Relaxed structures: MgSiO3

In MgSiO3, one Si atom in 14 was replaced by Ti, Ru or Ir. All runs used one cell of 70 atoms, in which the atoms and the lattice relaxed.

Ti substituting for Si in MgSiO3 (R-3), 1 in 14, relaxed in r2SCAN:
{"group": "R3", "cell": {"a": 12.586, "c": 13.579}, "sites": [["Mg", "3a", 0, 0, 0.1409], ["Mg", "3a", 0, 0, 0.8599], ["Mg", "9b", 0.0484, 0.8105, 0.8062], ["Mg", "9b", 0.0498, 0.8079, 0.5252], ["Mg", "9b", 0.1433, 0.427, 0.1396], ["Mg", "9b", 0.1441, 0.4282, 0.8597], ["O", "9b", 0.0155, 0.3347, 0.7403], ["O", "9b", 0.0179, 0.6821, 0.9259], ["O", "9b", 0.0258, 0.1331, 0.7443], ["O", "9b", 0.0383, 0.4792, 0.9286], ["O", "9b", 0.0446, 0.4575, 0.2604], ["O", "9b", 0.0497, 0.159, 0.0731], ["O", "9b", 0.0634, 0.1402, 0.4088], ["O", "9b", 0.065, 0.4921, 0.5932], ["O", "9b", 0.1249, 0.747, 0.0732], ["O", "9b", 0.1275, 0.0963, 0.2609], ["O", "9b", 0.1435, 0.7792, 0.4067], ["O", "9b", 0.1541, 0.0838, 0.5888], ["O", "9b", 0.1585, 0.7603, 0.7399], ["O", "9b", 0.1603, 0.1108, 0.9261], ["Si", "3a", 0, 0, 0.3437], ["Si", "9b", 0.0466, 0.8099, 0.3245], ["Si", "9b", 0.0473, 0.8095, 0.0085], ["Si", "9b", 0.1386, 0.423, 0.3431], ["Si", "9b", 0.1433, 0.43, 0.6576], ["Ti", "3a", 0, 0, 0.651]]}

Ti substituting for Si in MgSiO3 (R-3), 1 in 14, relaxed in PBEsol:
{"group": "R3", "cell": {"a": 12.623, "c": 13.604}, "sites": [["Mg", "3a", 0, 0, 0.1404], ["Mg", "3a", 0, 0, 0.8603], ["Mg", "9b", 0.0484, 0.8107, 0.8056], ["Mg", "9b", 0.0498, 0.808, 0.5257], ["Mg", "9b", 0.1433, 0.427, 0.1391], ["Mg", "9b", 0.1441, 0.4282, 0.8602], ["O", "9b", 0.0158, 0.3347, 0.7406], ["O", "9b", 0.0182, 0.6823, 0.9258], ["O", "9b", 0.0253, 0.1323, 0.7444], ["O", "9b", 0.0379, 0.4791, 0.9284], ["O", "9b", 0.0447, 0.4574, 0.2602], ["O", "9b", 0.0496, 0.1592, 0.0733], ["O", "9b", 0.0637, 0.1403, 0.409], ["O", "9b", 0.0653, 0.4924, 0.593], ["O", "9b", 0.1246, 0.7467, 0.0734], ["O", "9b", 0.1272, 0.0962, 0.2608], ["O", "9b", 0.1435, 0.7793, 0.4068], ["O", "9b", 0.1535, 0.0831, 0.5888], ["O", "9b", 0.1588, 0.7604, 0.7401], ["O", "9b", 0.1605, 0.1111, 0.9258], ["Si", "3a", 0, 0, 0.3436], ["Si", "9b", 0.0467, 0.8099, 0.3247], ["Si", "9b", 0.0473, 0.8094, 0.0084], ["Si", "9b", 0.1388, 0.4232, 0.3429], ["Si", "9b", 0.1433, 0.4299, 0.6578], ["Ti", "3a", 0, 0, 0.6512]]}

Ti substituting for Si in MgSiO3 (R-3), 1 in 14, relaxed in r2SCAN+D3(BJ):
{"group": "R3", "cell": {"a": 12.548, "c": 13.517}, "sites": [["Mg", "3a", 0, 0, 0.1412], ["Mg", "3a", 0, 0, 0.8596], ["Mg", "9b", 0.0484, 0.8105, 0.8065], ["Mg", "9b", 0.0498, 0.8079, 0.525], ["Mg", "9b", 0.1432, 0.4269, 0.1398], ["Mg", "9b", 0.1441, 0.4282, 0.8594], ["O", "9b", 0.0154, 0.3347, 0.7405], ["O", "9b", 0.0179, 0.682, 0.9257], ["O", "9b", 0.0259, 0.1331, 0.7446], ["O", "9b", 0.0383, 0.4791, 0.9284], ["O", "9b", 0.0447, 0.4577, 0.2601], ["O", "9b", 0.0496, 0.1588, 0.0733], ["O", "9b", 0.0633, 0.1403, 0.409], ["O", "9b", 0.0649, 0.492, 0.593], ["O", "9b", 0.125, 0.7471, 0.0734], ["O", "9b", 0.1275, 0.0962, 0.2607], ["O", "9b", 0.1434, 0.7791, 0.4068], ["O", "9b", 0.1542, 0.0841, 0.5887], ["O", "9b", 0.1584, 0.7603, 0.7401], ["O", "9b", 0.1602, 0.1107, 0.9259], ["Si", "3a", 0, 0, 0.3438], ["Si", "9b", 0.0466, 0.8099, 0.3244], ["Si", "9b", 0.0473, 0.8095, 0.0087], ["Si", "9b", 0.1387, 0.423, 0.3432], ["Si", "9b", 0.1433, 0.4299, 0.6575], ["Ti", "3a", 0, 0, 0.6509]]}

Ru substituting for Si in MgSiO3 (R-3), 1 in 14, spin-polarized, relaxed in r2SCAN:
{"group": "R3", "cell": {"a": 12.609, "c": 13.576}, "sites": [["Mg", "3a", 0, 0, 0.1393], ["Mg", "3a", 0, 0, 0.859], ["Mg", "9b", 0.0492, 0.2386, 0.8076], ["Mg", "9b", 0.0498, 0.2387, 0.5277], ["Mg", "9b", 0.1405, 0.7139, 0.86], ["Mg", "9b", 0.1429, 0.7169, 0.1404], ["O", "9b", 0.0025, 0.6516, 0.4074], ["O", "9b", 0.0027, 0.3485, 0.5937], ["O", "9b", 0.0297, 0.5527, 0.926], ["O", "9b", 0.0317, 0.9041, 0.7389], ["O", "9b", 0.044, 0.5863, 0.2602], ["O", "9b", 0.0497, 0.8893, 0.0746], ["O", "9b", 0.0653, 0.5729, 0.5939], ["O", "9b", 0.0722, 0.9142, 0.4098], ["O", "9b", 0.1223, 0.3767, 0.0739], ["O", "9b", 0.1389, 0.0289, 0.2555], ["O", "9b", 0.1397, 0.0638, 0.5909], ["O", "9b", 0.1469, 0.3732, 0.4049], ["O", "9b", 0.1585, 0.0497, 0.9275], ["O", "9b", 0.1595, 0.3984, 0.7406], ["Ru", "3a", 0, 0, 0.3411], ["Si", "3a", 0, 0, 0.656], ["Si", "9b", 0.0459, 0.2362, 0.0097], ["Si", "9b", 0.05, 0.2465, 0.3248], ["Si", "9b", 0.1428, 0.7137, 0.6583], ["Si", "9b", 0.1432, 0.7127, 0.3419]]}

Ru substituting for Si in MgSiO3 (R-3), 1 in 14, spin-polarized, relaxed in PBEsol:
{"group": "R3", "cell": {"a": 12.645, "c": 13.602}, "sites": [["Mg", "3a", 0, 0, 0.1405], ["Mg", "3a", 0, 0, 0.861], ["Mg", "9b", 0.0471, 0.8071, 0.8062], ["Mg", "9b", 0.0502, 0.8099, 0.5269], ["Mg", "9b", 0.1439, 0.428, 0.8596], ["Mg", "9b", 0.1445, 0.428, 0.1385], ["O", "9b", 0.0155, 0.336, 0.7398], ["O", "9b", 0.0176, 0.6819, 0.9258], ["O", "9b", 0.0284, 0.1382, 0.7447], ["O", "9b", 0.0393, 0.4801, 0.9281], ["O", "9b", 0.0434, 0.4555, 0.2593], ["O", "9b", 0.0497, 0.1588, 0.0727], ["O", "9b", 0.0641, 0.1399, 0.4092], ["O", "9b", 0.0652, 0.4931, 0.5925], ["O", "9b", 0.1241, 0.7466, 0.0733], ["O", "9b", 0.1274, 0.0959, 0.2609], ["O", "9b", 0.1437, 0.7808, 0.4074], ["O", "9b", 0.1569, 0.0847, 0.5902], ["O", "9b", 0.1594, 0.7606, 0.7397], ["O", "9b", 0.1606, 0.111, 0.9252], ["Ru", "3a", 0, 0, 0.6595], ["Si", "3a", 0, 0, 0.3438], ["Si", "9b", 0.0462, 0.8098, 0.3249], ["Si", "9b", 0.047, 0.8094, 0.0082], ["Si", "9b", 0.1369, 0.4205, 0.3417], ["Si", "9b", 0.1431, 0.4305, 0.6571]]}

Ru substituting for Si in MgSiO3 (R-3), 1 in 14, spin-polarized, relaxed in r2SCAN+D3(BJ):
{"group": "R3", "cell": {"a": 12.572, "c": 13.514}, "sites": [["Mg", "3a", 0, 0, 0.1396], ["Mg", "3a", 0, 0, 0.8587], ["Mg", "9b", 0.0492, 0.2386, 0.8079], ["Mg", "9b", 0.0498, 0.2388, 0.5274], ["Mg", "9b", 0.1404, 0.7138, 0.8598], ["Mg", "9b", 0.1429, 0.7169, 0.1407], ["O", "9b", 0.0025, 0.6517, 0.4075], ["O", "9b", 0.0028, 0.3485, 0.5936], ["O", "9b", 0.0298, 0.5528, 0.9259], ["O", "9b", 0.0319, 0.9041, 0.7391], ["O", "9b", 0.0441, 0.5863, 0.26], ["O", "9b", 0.0497, 0.8894, 0.0748], ["O", "9b", 0.0652, 0.5728, 0.5937], ["O", "9b", 0.072, 0.914, 0.4099], ["O", "9b", 0.1225, 0.3768, 0.0741], ["O", "9b", 0.139, 0.029, 0.2552], ["O", "9b", 0.1398, 0.0637, 0.5907], ["O", "9b", 0.1468, 0.3732, 0.4052], ["O", "9b", 0.1584, 0.0497, 0.9273], ["O", "9b", 0.1594, 0.3982, 0.7408], ["Ru", "3a", 0, 0, 0.3412], ["Si", "3a", 0, 0, 0.6559], ["Si", "9b", 0.046, 0.2362, 0.0098], ["Si", "9b", 0.05, 0.2465, 0.3247], ["Si", "9b", 0.1428, 0.7137, 0.6582], ["Si", "9b", 0.1432, 0.7127, 0.342]]}

Ir substituting for Si in MgSiO3 (R-3), 1 in 14, spin-polarized, relaxed in r2SCAN:
{"group": "R3", "cell": {"a": 12.617, "c": 13.575}, "sites": [["Ir", "3a", 0, 0, 0.3411], ["Mg", "3a", 0, 0, 0.1389], ["Mg", "3a", 0, 0, 0.8589], ["Mg", "9b", 0.0492, 0.2386, 0.8076], ["Mg", "9b", 0.0502, 0.2387, 0.5276], ["Mg", "9b", 0.1395, 0.7137, 0.86], ["Mg", "9b", 0.1431, 0.7177, 0.1402], ["O", "9b", 0.0025, 0.6515, 0.4073], ["O", "9b", 0.003, 0.3485, 0.5937], ["O", "9b", 0.0295, 0.5523, 0.9257], ["O", "9b", 0.0318, 0.9041, 0.7388], ["O", "9b", 0.0439, 0.5864, 0.2602], ["O", "9b", 0.0499, 0.8894, 0.0748], ["O", "9b", 0.0656, 0.5729, 0.594], ["O", "9b", 0.0716, 0.9119, 0.4096], ["O", "9b", 0.1217, 0.3766, 0.0741], ["O", "9b", 0.1396, 0.0638, 0.5907], ["O", "9b", 0.141, 0.0311, 0.2561], ["O", "9b", 0.1471, 0.3736, 0.4048], ["O", "9b", 0.1584, 0.0498, 0.9277], ["O", "9b", 0.1596, 0.3984, 0.7407], ["Si", "3a", 0, 0, 0.6558], ["Si", "9b", 0.0458, 0.2361, 0.0098], ["Si", "9b", 0.0501, 0.2471, 0.3249], ["Si", "9b", 0.1428, 0.7137, 0.6584], ["Si", "9b", 0.1432, 0.7126, 0.3417]]}

Ir substituting for Si in MgSiO3 (R-3), 1 in 14, spin-polarized, relaxed in PBEsol:
{"group": "R3", "cell": {"a": 12.654, "c": 13.6}, "sites": [["Ir", "3a", 0, 0, 0.6592], ["Mg", "3a", 0, 0, 0.1406], ["Mg", "3a", 0, 0, 0.8614], ["Mg", "9b", 0.0469, 0.806, 0.8061], ["Mg", "9b", 0.0511, 0.81, 0.5272], ["Mg", "9b", 0.1438, 0.428, 0.8595], ["Mg", "9b", 0.145, 0.4281, 0.1386], ["O", "9b", 0.0155, 0.3364, 0.7398], ["O", "9b", 0.0178, 0.682, 0.9258], ["O", "9b", 0.0311, 0.1406, 0.7439], ["O", "9b", 0.0398, 0.4804, 0.9282], ["O", "9b", 0.0433, 0.4547, 0.259], ["O", "9b", 0.0497, 0.1586, 0.0725], ["O", "9b", 0.0641, 0.1397, 0.4095], ["O", "9b", 0.0653, 0.4932, 0.5924], ["O", "9b", 0.1238, 0.7466, 0.0734], ["O", "9b", 0.1274, 0.0958, 0.261], ["O", "9b", 0.1439, 0.7813, 0.4078], ["O", "9b", 0.159, 0.0875, 0.5906], ["O", "9b", 0.1597, 0.7605, 0.7395], ["O", "9b", 0.1608, 0.1109, 0.9249], ["Si", "3a", 0, 0, 0.344], ["Si", "9b", 0.046, 0.8098, 0.3251], ["Si", "9b", 0.047, 0.8095, 0.0081], ["Si", "9b", 0.1364, 0.4197, 0.3417], ["Si", "9b", 0.143, 0.4306, 0.657]]}

Ir substituting for Si in MgSiO3 (R-3), 1 in 14, spin-polarized, relaxed in r2SCAN+D3(BJ):
{"group": "R3", "cell": {"a": 12.58, "c": 13.512}, "sites": [["Ir", "3a", 0, 0, 0.6588], ["Mg", "3a", 0, 0, 0.1414], ["Mg", "3a", 0, 0, 0.8607], ["Mg", "9b", 0.047, 0.8061, 0.8069], ["Mg", "9b", 0.051, 0.8098, 0.5263], ["Mg", "9b", 0.144, 0.4281, 0.8588], ["Mg", "9b", 0.1447, 0.4279, 0.1392], ["O", "9b", 0.0152, 0.3364, 0.7398], ["O", "9b", 0.0175, 0.6817, 0.9258], ["O", "9b", 0.0312, 0.1411, 0.7443], ["O", "9b", 0.0404, 0.4804, 0.9283], ["O", "9b", 0.0434, 0.4552, 0.259], ["O", "9b", 0.0497, 0.1583, 0.0725], ["O", "9b", 0.0637, 0.1397, 0.4096], ["O", "9b", 0.0649, 0.4929, 0.5925], ["O", "9b", 0.1242, 0.7469, 0.0734], ["O", "9b", 0.1278, 0.0958, 0.261], ["O", "9b", 0.1439, 0.781, 0.4078], ["O", "9b", 0.1593, 0.7604, 0.7395], ["O", "9b", 0.1598, 0.0883, 0.5903], ["O", "9b", 0.1604, 0.1106, 0.9249], ["Si", "3a", 0, 0, 0.3443], ["Si", "9b", 0.046, 0.8098, 0.3248], ["Si", "9b", 0.0471, 0.8095, 0.0084], ["Si", "9b", 0.1363, 0.4195, 0.3419], ["Si", "9b", 0.143, 0.4306, 0.6567]]}
